Relaxed structures: Fe2AsCl

Sheets with different numbers of (001) layers were taken from layered Fe2AsCl, stacked as in the bulk. Each sheet stands free in vacuum, and its atoms and in-plane lattice relaxed.

Fe2AsCl (P4mm), spin-polarized, relaxed in PBE+D3(BJ) (GPAW):
{"group": "P4mm", "cell": {"a": 3.449, "c": 5.932}, "sites": [["As", "1a", 0, 0, 0.7125], ["Cl", "1b", 0.5, 0.5, 0.288], ["Fe", "2c", 0, 0.5, 0.9997]]}

A sheet of Fe2AsCl (P4mm), 1 layer, spin-polarized, relaxed in PBE+D3(BJ) (GPAW):
4
Lattice="3.4316 0 0 0 3.4316 0 0 0 16.3959" pbc="T T F"
Cl 1.716 1.716 6.453
Fe 1.716 0 8.203
Fe 0 1.716 8.203
As 0 0 9.936

A sheet of Fe2AsCl (P4mm), 2 layers, spin-polarized, relaxed in PBE+D3(BJ) (GPAW):
8
Lattice="3.4389 0 0 0 3.4389 0 0 0 22.309" pbc="T T F"
Cl 1.719 1.719 6.401
Fe 1.719 0 8.145
Fe 0 1.719 8.145
As 0 0 9.863
Cl 1.719 1.719 12.445
Fe 1.719 0 14.172
Fe 0 1.719 14.172
As 0 0 15.898

A sheet of Fe2AsCl (P4mm), 3 layers, spin-polarized, relaxed in PBE+D3(BJ) (GPAW):
12
Lattice="3.442 0 0 0 3.442 0 0 0 28.2221" pbc="T T F"
Cl 1.721 1.721 6.369
Fe 1.721 0 8.112
Fe 0 1.721 8.112
As 0 0 9.828
Cl 1.721 1.721 12.404
Fe 1.721 0 14.119
Fe 0 1.721 14.119
As 0 0 15.829
Cl 1.721 1.721 18.387
Fe 1.721 0 20.112
Fe 0 1.721 20.112
As 0 0 21.836
